Relaxed structures: ScAlO3

Films of ScAlO3 with (11-20) faces were cut to different thicknesses. Each has the bulk's composition, and bare surfaces. Indices refer to the conventional cell of the ordered crystal (R3c). The in-plane lattice was held at the bulk's, and all atoms relaxed.

The (11-20) surface of ScAlO3 (R3c), 5.1 Å film, relaxed in PBE (Quantum ESPRESSO):
20
Lattice="7.3764 0.0102 0 -0.3243 5.3169 0 0 0 17.6371" pbc="T T F"
O 2.827 0.69 6.728
O 4.508 2.949 6.751
O 0.587 4.349 6.914
Sc 2.665 4.012 7.118
Al 4.103 1.501 7.711
Sc 6.126 4.109 7.662
Al 1.299 0.695 7.805
O 6.905 0.904 8.121
O 4.267 5.054 8.289
O 1.973 2.373 8.426
O 1.811 5.031 9.211
O 4.429 2.395 9.348
O 6.743 3.563 9.516
Al 1.137 3.353 9.832
Al 3.941 4.16 9.926
Sc 6.288 1.45 9.975
Sc 2.827 1.354 10.519
O 0.75 1.691 10.723
O 4.67 0.29 10.886
O 2.664 3.348 10.909

The (11-20) surface of ScAlO3 (R3c), 7.7 Å film, relaxed in PBE (Quantum ESPRESSO):
30
Lattice="7.3764 0.0102 0 -0.3243 5.3169 0 0 0 20.1924" pbc="T T F"
O 4.557 2.941 6.745
O 0.529 4.562 6.77
O 3.023 0.67 6.896
Sc 2.719 3.958 7.373
Sc 6.09 4.115 7.501
Al 1.272 0.812 7.613
Al 4.549 1.334 7.621
O 6.493 1.005 7.825
O 1.64 2.476 8.447
O 4.238 4.763 8.541
O 1.396 5.237 9.15
O 4.366 2.03 9.315
O 6.493 3.55 9.439
Sc 6.307 1.412 9.945
Al 0.901 3.748 10.067
Al 4.589 3.753 10.125
Sc 2.619 1.407 10.248
O 2.805 3.545 10.754
O 0.678 2.025 10.877
O 5.084 5.242 11.042
O 5.328 2.481 11.745
O 0.55 4.758 11.651
O 2.805 1 12.367
Al 4.961 0.817 12.58
Al 0.861 1.329 12.571
Sc 2.402 4.11 12.691
Sc 6.408 3.963 12.82
O 6.711 0.675 13.296
O 0.869 2.936 13.448
O 4.217 4.567 13.422
